Relaxed structures: Bi2Sb4Te9

One point defect at a time was put into Bi2Sb4Te9: Te vacancy (site 1 of 9); Te vacancy (site 6 of 9); Bi vacancy (site 2 of 2). The perfect cell has 30 atoms. Its lattice was held, and the atoms relaxed.

Bi2Sb4Te9 (P1), relaxed in r2SCAN+D3(BJ):
30
Lattice="0 -8.6294 0 10.4525 -2.1573 0.0273 1.305 2.1573 11.1485" pbc="T T T"
Te 3.821 -6.474 0.73
Te 3.821 -2.159 0.73
Sb 8.63 -8.628 1.482
Sb 8.63 -4.314 1.482
Bi 2.263 -4.316 2.233
Bi 2.263 -0.002 2.233
Te 7.111 -6.471 2.911
Te 7.111 -2.156 2.911
Te 10.835 -8.629 3.759
Te 10.835 -4.314 3.759
Te 4.311 -4.316 4.514
Te 4.311 -0.001 4.514
Sb 9.035 -6.471 5.235
Sb 9.035 -2.156 5.235
Bi 2.716 -6.473 5.972
Bi 2.716 -2.159 5.972
Te 7.515 -8.627 6.662
Te 7.515 -4.313 6.662
Te 11.275 -6.471 7.472
Te 11.275 -2.157 7.472
Te 4.683 -6.474 8.32
Te 4.683 -2.16 8.32
Sb 9.475 -8.628 8.929
Sb 9.475 -4.314 8.929
Sb 3.131 -4.317 9.694
Sb 3.131 -0.002 9.694
Te 7.976 -6.47 10.366
Te 7.976 -2.155 10.366
Te 11.734 -4.315 11.154
Te 11.734 0 11.154

Bi2Sb4Te9 (P1), relaxed in PBE+D3(BJ):
30
Lattice="0 -8.6189 0 10.0864 -2.1547 0.0693 1.304 2.1547 11.1263" pbc="T T T"
Te 3.825 -6.467 0.736
Te 3.825 -2.157 0.736
Sb 8.287 -8.618 1.52
Sb 8.287 -4.309 1.52
Bi 2.248 -4.311 2.228
Bi 2.248 -0.001 2.228
Te 6.745 -6.461 2.942
Te 6.745 -2.152 2.942
Te 10.459 -8.618 3.799
Te 10.459 -4.309 3.799
Te 4.313 -4.312 4.503
Te 4.313 -0.003 4.503
Sb 8.681 -6.463 5.268
Sb 8.681 -2.154 5.268
Bi 2.701 -6.465 5.961
Bi 2.701 -2.156 5.961
Te 7.143 -8.616 6.696
Te 7.143 -4.306 6.696
Te 10.909 -6.463 7.504
Te 10.909 -2.153 7.504
Te 4.684 -6.468 8.3
Te 4.684 -2.158 8.3
Sb 9.125 -8.618 8.954
Sb 9.125 -4.309 8.954
Sb 3.109 -4.311 9.668
Sb 3.109 -0.002 9.668
Te 7.612 -6.461 10.388
Te 7.612 -2.152 10.388
Te 11.369 -8.619 11.167
Te 11.369 -4.309 11.167

A neutral Te vacancy (site 1 of 9) in Bi2Sb4Te9 (P1), 30-atom cell, relaxed in r2SCAN+D3(BJ):
29
Lattice="0 -8.6294 0 10.4525 -2.1573 0.0273 1.305 2.1573 11.1485" pbc="T T T"
Te 3.807 -2.197 0.634
Te 3.783 -6.516 0.722
Sb 8.719 -8.637 1.444
Sb 8.635 -4.42 1.617
Bi 2.33 -4.275 2.218
Bi 2.312 -0.085 2.259
Te 7.097 -6.486 2.911
Te 7.13 -2.135 2.916
Te 10.83 -8.623 3.736
Te 10.815 -4.325 3.779
Te 4.312 -4.179 4.574
Te 4.302 0.014 4.57
Sb 9.003 -2.149 5.171
Sb 9.024 -6.483 5.271
Bi 2.747 -6.35 5.917
Bi 2.837 -1.987 6.333
Te 7.473 -8.618 6.669
Te 7.497 -4.271 6.657
Te 11.257 -6.437 7.454
Te 11.282 -2.102 7.459
Te 4.611 -6.539 8.322
Sb 9.383 -8.593 8.931
Sb 9.452 -4.252 8.915
Sb 3.16 -0.245 9.324
Sb 2.975 -4.505 9.802
Te 7.935 -2.141 10.326
Te 7.969 -6.457 10.353
Te 1.341 -6.468 11.098
Te 11.723 -4.293 11.163

A neutral Te vacancy (site 1 of 9) in Bi2Sb4Te9 (P1), 30-atom cell, relaxed in PBE+D3(BJ):
29
Lattice="0 -8.6189 0 10.0864 -2.1547 0.0693 1.304 2.1547 11.1263" pbc="T T T"
Te 3.796 -2.181 0.623
Te 3.782 -6.494 0.721
Sb 8.36 -8.646 1.471
Sb 8.294 -4.381 1.639
Bi 2.299 -4.273 2.227
Bi 2.26 -0.06 2.258
Te 6.728 -6.487 2.946
Te 6.758 -2.129 2.916
Te 10.464 -8.602 3.772
Te 10.472 -4.324 3.853
Te 4.321 -4.176 4.562
Te 4.291 -0.014 4.556
Sb 8.66 -2.142 5.225
Sb 8.627 -6.472 5.286
Bi 2.736 -6.378 5.918
Bi 2.842 -2.043 6.346
Te 7.103 -8.633 6.712
Te 7.126 -4.246 6.704
Te 10.897 -6.44 7.478
Te 10.903 -2.096 7.468
Te 4.632 -6.502 8.301
Sb 9.129 -4.261 8.931
Sb 9.067 -8.596 8.95
Sb 3.163 -0.238 9.374
Sb 2.971 -4.435 9.734
Te 7.619 -6.437 10.367
Te 7.603 -2.146 10.351
Te 1.354 -6.489 11.049
Te 11.382 -4.273 11.166

A neutral Te vacancy (site 6 of 9) in Bi2Sb4Te9 (P1), 30-atom cell, relaxed in r2SCAN+D3(BJ):
29
Lattice="0 -8.6294 0 10.4525 -2.1573 0.0273 1.305 2.1573 11.1485" pbc="T T T"
Te 0 -0.016 0
Te 3.714 -2.212 0.625
Te 3.797 -6.456 0.771
Sb 8.514 -8.732 1.481
Sb 8.603 -4.289 1.503
Bi 1.998 -4.358 2.183
Bi 2.289 -0.01 2.212
Te 7.046 -2.224 2.826
Te 7.118 -6.502 2.92
Te 10.843 -8.697 3.828
Te 10.81 -4.312 3.807
Te 4.378 -0.022 4.469
Te 4.258 -4.337 4.578
Sb 9.154 -6.552 5.172
Sb 9.097 -2.232 5.767
Bi 2.768 -6.446 6.008
Bi 2.795 -2.182 5.962
Te 7.503 -8.629 6.736
Te 7.448 -4.372 6.689
Te 0.89 -4.303 7.418
Te 4.739 -6.486 8.341
Te 4.731 -2.19 8.33
Sb 9.568 -3.762 8.461
Sb 9.396 -8.506 8.996
Sb 3.137 -4.33 9.701
Sb 3.112 -0.047 9.665
Te 8.07 -6.415 10.344
Te 8.004 -2.152 10.291
Te 1.306 -2.198 11.075

A neutral Te vacancy (site 6 of 9) in Bi2Sb4Te9 (P1), 30-atom cell, relaxed in PBE+D3(BJ):
29
Lattice="0 -8.6189 0 10.0864 -2.1547 0.0693 1.304 2.1547 11.1263" pbc="T T T"
Te 3.787 -2.188 0.693
Te 3.801 -6.457 0.763
Sb 8.212 -8.686 1.512
Sb 8.247 -4.289 1.528
Bi 2.065 -4.337 2.186
Bi 2.234 -0.009 2.227
Te 6.727 -6.48 2.941
Te 6.736 -2.186 2.942
Te 10.429 -4.3 3.837
Te 10.461 -8.682 3.856
Te 4.346 -0.011 4.482
Te 4.218 -4.323 4.554
Sb 8.715 -6.525 5.235
Sb 8.824 -2.231 5.701
Bi 2.711 -6.485 5.998
Bi 2.706 -2.143 5.971
Te 7.13 -8.638 6.731
Te 7.105 -4.352 6.702
Te 10.929 -6.444 7.487
Te 4.725 -6.472 8.318
Te 4.716 -2.187 8.295
Sb 9.273 -3.875 8.546
Sb 9.062 -8.565 8.971
Sb 3.092 -4.317 9.673
Sb 3.136 -0.037 9.672
Te 7.742 -6.394 10.327
Te 7.634 -2.172 10.321
Te 11.364 -4.327 11.114
Te 11.379 -0.016 11.179

A neutral Bi vacancy (site 2 of 2) in Bi2Sb4Te9 (P1), 30-atom cell, relaxed in r2SCAN+D3(BJ):
29
Lattice="0 -8.6294 0 10.4525 -2.1573 0.0273 1.305 2.1573 11.1485" pbc="T T T"
Te 3.737 -6.584 0.807
Te 3.692 -2.013 0.82
Sb 8.638 -8.597 1.516
Sb 8.629 -4.346 1.492
Bi 2.37 -4.328 2.154
Te 7.059 -2.198 2.822
Te 7.089 -6.441 2.859
Te 10.778 -8.689 3.709
Te 10.727 -4.295 3.765
Te 4.333 -4.307 4.502
Te 4.781 0.003 4.806
Sb 9.146 -6.476 5.066
Sb 8.959 -2.193 5.149
Bi 2.788 -6.458 6.024
Bi 2.785 -2.139 6.068
Te 7.09 -8.653 6.397
Te 7.479 -4.341 6.625
Te 0.874 -4.304 7.357
Te 11.235 -2.159 7.401
Te 4.711 -6.421 8.36
Te 4.71 -2.184 8.355
Sb 9.384 -4.283 8.868
Sb 9.577 -0.01 9.144
Sb 3.207 -4.3 9.8
Sb 3.209 -0.007 9.781
Te 7.947 -6.473 10.351
Te 7.933 -2.149 10.364
Te 11.725 -4.312 11.135
Te 11.658 0.004 11.119

A neutral Bi vacancy (site 2 of 2) in Bi2Sb4Te9 (P1), 30-atom cell, relaxed in PBE+D3(BJ):
29
Lattice="0 -8.6189 0 10.0864 -2.1547 0.0693 1.304 2.1547 11.1263" pbc="T T T"
Te 3.726 -6.632 0.815
Te 3.725 -1.995 0.802
Sb 8.277 -8.591 1.545
Sb 8.273 -4.331 1.524
Bi 2.329 -4.32 2.139
Te 6.737 -6.436 2.907
Te 6.708 -2.178 2.871
Te 10.46 -8.684 3.717
Te 10.46 -4.257 3.737
Te 4.308 -4.304 4.49
Te 4.679 0.005 4.791
Sb 8.842 -6.447 5.095
Sb 8.669 -2.181 5.188
Bi 2.714 -6.46 5.991
Bi 2.734 -2.144 6.032
Te 6.955 -8.61 6.532
Te 7.135 -4.328 6.634
Te 10.916 -6.46 7.466
Te 10.864 -2.152 7.461
Te 4.695 -6.433 8.307
Te 4.709 -2.188 8.324
Sb 9.011 -4.279 8.935
Sb 9.176 -0.02 9.157
Sb 3.175 -0.003 9.714
Sb 3.162 -4.315 9.752
Te 7.558 -6.466 10.389
Te 7.505 -2.144 10.442
Te 11.348 -4.306 11.132
Te 11.318 -0.004 11.149
